LuNi2Sb (P63/mmc)

LuNi2Sb was derived from YPd2Sb (P63/mmc) by replacing Pd by Ni, then replacing Y by Lu.

VASP relaxed the cell in r2SCAN, with PBE PAW potentials (Ni, Sb, Lu), a 500 eV cutoff, Gaussian smearing of 0.1 eV. A copy was also relaxed with PBEsol (VASP) and the machine-learned potential PET-OMat-S.

Computing times, on virtual CPUs of a shared Intel Xeon server
Method | k-points | One run
r2SCAN (VASP) | 11×11×5 | not given
r2SCAN (GPAW) | 11×11×5 | 5 min on 8 CPUs
PBEsol (VASP) | 11×11×5 | not given
MS-PBEl (VASP) | 11×11×5 | not given
PET-OMat-S | n/a | under 1 s on 1 CPU
PBEsol+DMFT (w2dynamics) | 10×10×4 | not given
One run is the wall time to compute the 8-atom cell from scratch, at fixed geometry with those k-points, plus any analysis of its bands, orbitals and charges, which differs between methods. DMFT's k-points and times are for primitive cells, which can have fewer atoms, and one run covers its bands and all the iterations of its loop.

The properties listed below are for a state with no moment on Ni. The density of states is a broadened average over interpolated bands, and can be 20% or more from the value at the Fermi level itself.

Formation energy (eV/atom): r2SCAN gives −0.611, PBEsol gives −0.616, PET-OMat-S gives −0.590
Volume per atom (Å³): r2SCAN gives 16.71, PBEsol gives 16.37, PET-OMat-S gives 16.95
Bulk modulus (GPa): PET-OMat-S gives 116
Density of states within 0.4 eV of E_F (states/eV per atom): r2SCAN gives 0.57, PBEsol gives 0.59

It has no band gap in r2SCAN, and the states at the Fermi level are mainly Ni d. Dynamical mean-field theory (PBEsol+DMFT in w2dynamics; U = 8.5 eV and J = 0.93 eV on Ni d; a static U of 2 eV on Sb p; no 4f states) describes the paramagnet at 600 K. Such results depend on U and J, and some true Mott insulators stay metals. The paramagnet is a Fermi liquid. It has a mass enhancement of 1.3 and no large unscreened d moment.

At 0 K, PET-OMat-S finds no imaginary vibration in a supercell of 32 atoms.

data_LuNi2Sb
_symmetry_space_group_name_H-M 'P63/mmc'
_symmetry_Int_Tables_number 194
_cell_length_a 4.241
_cell_length_b 4.241
_cell_length_c 8.58
_cell_angle_alpha 90
_cell_angle_beta 90
_cell_angle_gamma 120
loop_
_atom_site_label
_atom_site_fract_x
_atom_site_fract_y
_atom_site_fract_z
Lu1 0.3333 0.6667 0.25
Ni1 0.6667 0.3333 0.0886
Sb1 0 0 0